Crystal record: TiRuNi3In3 (Amm2)

TiRuNi3In3 was derived from TiRuNi3Al3 (Amm2; itself made from NiAl by substitution) by replacing Al by In.

How was it computed?
The geometry is from PBEsol (VASP, 450 eV cutoff) under symmetry constraints. Single-point runs followed with the hybrid HSE06 (VASP). Values from the machine-learned potential MACE-MPA-0 follow a separate relaxation.

Computing times, on virtual CPUs of a shared Intel Xeon server
Method | k-points | One run
PBEsol (VASP) | 9×8×8 | 2.7 min on 2 CPUs
r2SCAN (VASP) | 9×8×8 | 2.3 min on 12 CPUs
OFR2 (VASP) | 9×8×8 | 2 min on 6 CPUs
HSE06 (VASP) | 8×6×6 | 23 min on 16 CPUs
MACE-MPA-0 | n/a | under 1 s on 1 CPU
One run is the wall time to compute the 8-atom cell from scratch, at fixed geometry with those k-points, plus any analysis of its bands, orbitals and charges, which differs between methods. HSE06 (VASP) takes its exact exchange from every second k-point along each axis.

The properties listed below are for a state with no moment on Ni. HSE06 tends to make a metal's bands too wide and its moments too large, so a GGA is often nearer to measurement. The density of states is a broadened average over interpolated bands, and can be 20% or more from the value at the Fermi level itself.

Where are the atoms?
data_TiRuNi3In3
_symmetry_space_group_name_H-M 'Amm2'
_symmetry_Int_Tables_number 38
_cell_length_a 4.324
_cell_length_b 8.953
_cell_length_c 6.131
_cell_angle_alpha 90
_cell_angle_beta 90
_cell_angle_gamma 90
loop_
_atom_site_label
_atom_site_fract_x
_atom_site_fract_y
_atom_site_fract_z
In1 0.5 0.2519 0.0085
In2 0 0 0.9768
Ti1 0 0 0.4918
Ni1 0 0.2347 0.2556
Ni2 0.5 0 0.7401
Ru1 0.5 0 0.2631

What does the calculation predict?
Formation energy (eV/atom): PBEsol gives −0.207, MACE-MPA-0 gives −0.178
Volume per atom (Å³): PBEsol gives 14.83, MACE-MPA-0 gives 15.49
Bulk modulus (GPa): MACE-MPA-0 gives 128
Density of states at E_F (states/eV per atom): PBEsol gives 0.70, HSE06 gives 0.39

It has no band gap in PBEsol. It has none in HSE06 either.

What is known of its stability?
At 0 K, MACE-MPA-0 finds no imaginary vibration in a supercell of 64 atoms.